Relaxed structures: Zr5S4

Biaxial strain was applied to Zr5S4 in the (001) plane. Positive strain is tensile. The atoms and the rest of the lattice relaxed, so that the only stress is the imposed one.

Zr5S4 (I4/m), -0.75% biaxial strain in the (001) plane, relaxed in r2SCAN (VASP):
{"group": "I4/m", "cell": {"a": 10.125, "c": 3.576}, "sites": [["S", "8h", 0.0609, 0.2604, 0], ["Zr", "2a", 0, 0, 0], ["Zr", "8h", 0.1286, 0.7987, 0.5]]}

Zr5S4 (I4/m), -0.75% biaxial strain in the (001) plane, relaxed in PBEsol (VASP):
{"group": "I4/m", "cell": {"a": 10.031, "c": 3.531}, "sites": [["S", "8h", 0.0612, 0.2608, 0], ["Zr", "2a", 0, 0, 0], ["Zr", "8h", 0.1278, 0.7987, 0.5]]}

Zr5S4 (I4/m), +0.75% biaxial strain in the (001) plane, relaxed in r2SCAN (VASP):
{"group": "I4/m", "cell": {"a": 10.278, "c": 3.536}, "sites": [["S", "8h", 0.0616, 0.2579, 0], ["Zr", "2a", 0, 0, 0], ["Zr", "8h", 0.1283, 0.7979, 0.5]]}

Zr5S4 (I4/m), +0.75% biaxial strain in the (001) plane, relaxed in PBEsol (VASP):
{"group": "I4/m", "cell": {"a": 10.183, "c": 3.492}, "sites": [["S", "8h", 0.0627, 0.2581, 0], ["Zr", "2a", 0, 0, 0], ["Zr", "8h", 0.1268, 0.7976, 0.5]]}

Zr5S4 (I4/m), +1.5% biaxial strain in the (001) plane, relaxed in r2SCAN (VASP):
{"group": "I4/m", "cell": {"a": 10.355, "c": 3.512}, "sites": [["S", "8h", 0.0615, 0.257, 0], ["Zr", "2a", 0, 0, 0], ["Zr", "8h", 0.1283, 0.7976, 0.5]]}

Zr5S4 (I4/m), +1.5% biaxial strain in the (001) plane, relaxed in PBEsol (VASP):
{"group": "I4/m", "cell": {"a": 10.259, "c": 3.471}, "sites": [["S", "8h", 0.0634, 0.2568, 0], ["Zr", "2a", 0, 0, 0], ["Zr", "8h", 0.1263, 0.7971, 0.5]]}

Zr5S4 (I4/m), +1.5% biaxial strain in the (001) plane, other dimensions held, relaxed in r2SCAN (VASP):
{"group": "I4/m", "cell": {"a": 10.355, "c": 3.557}, "sites": [["S", "8h", 0.0622, 0.256, 0], ["Zr", "2a", 0, 0, 0], ["Zr", "8h", 0.1281, 0.798, 0.5]]}

Zr5S4 (I4/m), +1.5% biaxial strain in the (001) plane, other dimensions held, relaxed in PBEsol (VASP):
{"group": "I4/m", "cell": {"a": 10.259, "c": 3.513}, "sites": [["S", "8h", 0.0641, 0.2557, 0], ["Zr", "2a", 0, 0, 0], ["Zr", "8h", 0.126, 0.7974, 0.5]]}
